PdNi6Cu2Sn3 (P-3m1)

The starting structure is that of Ni2CuSn (Fm-3m), with 1/3 of the Cu replaced by Pd in one ordered arrangement.

Method
We optimised the atoms and lattice with plane-wave PBEsol, keeping the symmetry. For comparison we relaxed it with the machine-learned potential PET-OMat-S and r2SCAN+rVV10.

Computing times, on virtual CPUs of a shared Intel Xeon (Granite Rapids) server
Method | k-points | One run
PBEsol | 9×9×3 | 1.7 min on 1 CPU
r2SCAN+rVV10 | 9×9×3 | 85 s on 1 CPU
PET-OMat-S | n/a | under 1 s on 1 CPU
One run is the wall time to compute the 12-atom cell from scratch, at fixed geometry with those k-points, plus any analysis of its bands, orbitals and charges, which differs between methods.

A machine-learned potential finds that this structure, once disturbed, distorts and gains at least 11 meV per atom. The density of states is a broadened average over interpolated bands, and can be 20% or more from the value at the Fermi level itself. PBEsol: This metal's shear constants change too much with the k-mesh or smearing to give. The properties listed below are for a state with no moment on Ni.

Properties
Property | PBEsol | PET-OMat-S | r2SCAN+rVV10
Formation energy (eV/atom) | −0.199 | −0.169 | −0.150
Volume per atom (Å³) | 13.08 | 13.60 | 13.07
Density of states within 0.4 eV of E_F (states/eV per atom) | 0.56 | n/a | 0.54
Highest phonon at Γ (cm⁻¹) | 247 | 238 | n/a

It has no band gap in PBEsol, and the states at the Fermi level are mainly Ni d.

Stability
At 0 K, PET-OMat-S finds almost no stiffness against one strain.

Structure
The crystal is trigonal (P-3m1). Its primitive cell in POSCAR format:
PdNi6Cu2Sn3
1.0
-2.0955 3.6296 0
-2.0955 -3.6296 0
0 0 10.3147
Ni Cu Pd Sn
6 2 1 3
Direct
0 0 0.7436
0.3333 0.6667 0.9029
0.6667 0.3333 0.0971
0 0 0.2564
0.3333 0.6667 0.4131
0.6667 0.3333 0.5869
0.3333 0.6667 0.6611
0.6667 0.3333 0.3389
0 0 0
0.6667 0.3333 0.8366
0.3333 0.6667 0.1634
0 0 0.5